Relaxed structures: Nb2W3MoC6

The amount of P in Nb2W3MoC6 was varied, by putting it in place of one C atom (site 4 of 6) in cells of 24 and 12 atoms. In each cell the atoms and the lattice relaxed.

Nb2W3MoC6 (Pmm2), relaxed in LDA (VASP):
{"group": "Pmm2", "cell": {"a": 2.829, "b": 2.931, "c": 15.237}, "sites": [["C", "1c", 0.5, 0, 0.2266], ["C", "1c", 0.5, 0, 0.5512], ["C", "1c", 0.5, 0, 0.889], ["C", "1d", 0.5, 0.5, 0.0508], ["C", "1d", 0.5, 0.5, 0.3887], ["C", "1d", 0.5, 0.5, 0.7276], ["Mo", "1a", 0, 0, 0.9977], ["Nb", "1a", 0, 0, 0.6679], ["Nb", "1b", 0, 0.5, 0.1669], ["W", "1a", 0, 0, 0.3341], ["W", "1b", 0, 0.5, 0.4978], ["W", "1b", 0, 0.5, 0.8349]]}

Nb2W3MoC6 (Pmm2), relaxed in HSE06 (our DFT code):
{"group": "Pmm2", "cell": {"a": 2.829, "b": 2.942, "c": 15.292}, "sites": [["C", "1c", 0.5, 0, 0.226], ["C", "1c", 0.5, 0, 0.5517], ["C", "1c", 0.5, 0, 0.8888], ["C", "1d", 0.5, 0.5, 0.0515], ["C", "1d", 0.5, 0.5, 0.3888], ["C", "1d", 0.5, 0.5, 0.727], ["Mo", "1a", 0, 0, 0.9977], ["Nb", "1a", 0, 0, 0.6683], ["Nb", "1b", 0, 0.5, 0.1673], ["W", "1a", 0, 0, 0.334], ["W", "1b", 0, 0.5, 0.4976], ["W", "1b", 0, 0.5, 0.8347]]}

P substituting for C (site 4 of 6) in Nb2W3MoC6 (Pmm2), 8.33% P, relaxed in r2SCAN (our DFT code):
24
Lattice="-2.875 2.9866 0 -2.875 -2.9866 0 2.875 0 15.579" pbc="T T T"
C -1.437 -1.493 0.809
C -1.437 1.493 0.809
Nb -2.875 -1.493 2.575
Nb -2.875 1.493 2.575
C -4.312 0 3.475
C -1.437 0 3.477
W -2.875 0 5.119
W 0 0 5.119
C -1.437 -1.487 5.955
C -1.437 1.487 5.955
W -2.875 -1.493 7.611
W -2.875 1.493 7.611
C -1.437 0 8.521
P 1.437 0 8.684
Nb -2.828 0 10.556
Nb -0.047 0 10.556
C -1.437 -1.509 11.418
C -1.437 1.509 11.418
W 0 -1.493 13.082
W 0 1.493 13.082
C -1.437 0 13.893
C 1.437 0 13.893
Mo -2.875 0 15.569
Mo 0 0 15.569

P substituting for C (site 4 of 6) in Nb2W3MoC6 (Pmm2), 8.33% P, relaxed in PBEsol (our DFT code):
24
Lattice="-2.8657 2.9649 0 -2.8657 -2.9649 0 2.8657 0 15.479" pbc="T T T"
C -1.433 -1.483 0.801
C -1.433 1.483 0.801
Nb -2.866 -1.482 2.553
Nb -2.866 1.482 2.553
C -4.299 0 3.447
C -1.433 0 3.449
W -2.866 0 5.083
W 0 0 5.083
C -1.433 -1.477 5.915
C -1.433 1.477 5.915
W -2.866 -1.482 7.565
W -2.866 1.482 7.565
C -1.433 0 8.475
P 1.433 0 8.639
Nb -2.815 0 10.487
Nb -0.05 0 10.487
C -1.433 -1.501 11.345
C -1.433 1.501 11.345
W 0 -1.482 13
W 0 1.482 13
C -1.433 0 13.807
C 1.433 0 13.807
Mo -2.866 0 15.472
Mo 0 0 15.472

P substituting for C (site 4 of 6) in Nb2W3MoC6 (Pmm2), 8.33% P, relaxed in HSE06 (our DFT code):
24
Lattice="-2.8615 2.9701 0 -2.8615 -2.9701 0 2.8615 0 15.4903" pbc="T T T"
C -1.431 -1.485 0.8
C -1.431 1.485 0.8
Nb -2.861 -1.485 2.559
Nb -2.861 1.485 2.559
C -4.292 0 3.449
C -1.431 0 3.452
W -2.862 0 5.089
W 0 0 5.089
C -1.431 -1.479 5.922
C -1.431 1.479 5.922
W -2.861 -1.485 7.57
W -2.861 1.485 7.57
C -1.431 0 8.478
P 1.431 0 8.64
Nb -2.814 0 10.497
Nb -0.048 0 10.497
C -1.431 -1.501 11.351
C -1.431 1.501 11.351
W 0 -1.485 13.009
W 0 1.485 13.009
C -1.431 0 13.82
C 1.431 0 13.82
Mo -2.862 0 15.478
Mo 0 0 15.478

P substituting for C (site 4 of 6) in Nb2W3MoC6 (Pmm2), 16.7% P, relaxed in r2SCAN (our DFT code):
12
Lattice="2.8922 0 0 0 3.0143 0 0 0 15.7954" pbc="T T T"
Mo 0 0 0.012
C 1.446 1.507 0.822
Nb 0 1.507 2.579
C 1.446 0 3.478
W 0 0 5.116
C 1.446 1.507 5.942
W 0 1.507 7.582
P 1.446 0 8.759
Nb 0 0 10.83
C 1.446 1.507 11.656
W 0 1.507 13.333
C 1.446 0 14.135

P substituting for C (site 4 of 6) in Nb2W3MoC6 (Pmm2), 16.7% P, relaxed in PBEsol (our DFT code):
12
Lattice="2.8814 0 0 0 2.9924 0 0 0 15.7017" pbc="T T T"
Mo 0 0 0.015
C 1.441 1.496 0.813
Nb 0 1.496 2.558
C 1.441 0 3.45
W 0 0 5.081
C 1.441 1.496 5.901
W 0 1.496 7.536
P 1.441 0 8.719
Nb 0 0 10.767
C 1.441 1.496 11.591
W 0 1.496 13.257
C 1.441 0 14.055

P substituting for C (site 4 of 6) in Nb2W3MoC6 (Pmm2), 16.7% P, relaxed in LDA (VASP):
12
Lattice="2.8755 0 0 0 2.9854 0 0 0 15.6723" pbc="T T T"
Mo 0 0 0.012
C 1.438 1.493 0.798
Nb 0 1.493 2.551
C 1.438 0 3.448
W 0 0 5.072
C 1.438 1.493 5.886
W 0 1.493 7.516
P 1.438 0 8.699
Nb 0 0 10.75
C 1.438 1.493 11.582
W 0 1.493 13.238
C 1.438 0 14.034

P substituting for C (site 4 of 6) in Nb2W3MoC6 (Pmm2), 16.7% P, relaxed in HSE06 (our DFT code):
12
Lattice="2.8795 0 0 0 2.9968 0 0 0 15.7037" pbc="T T T"
Mo 0 0 0.013
C 1.44 1.498 0.811
Nb 0 1.498 2.562
C 1.44 0 3.455
W 0 0 5.086
C 1.44 1.498 5.907
W 0 1.498 7.539
P 1.44 0 8.713
Nb 0 0 10.767
C 1.44 1.498 11.584
W 0 1.498 13.257
C 1.44 0 14.058
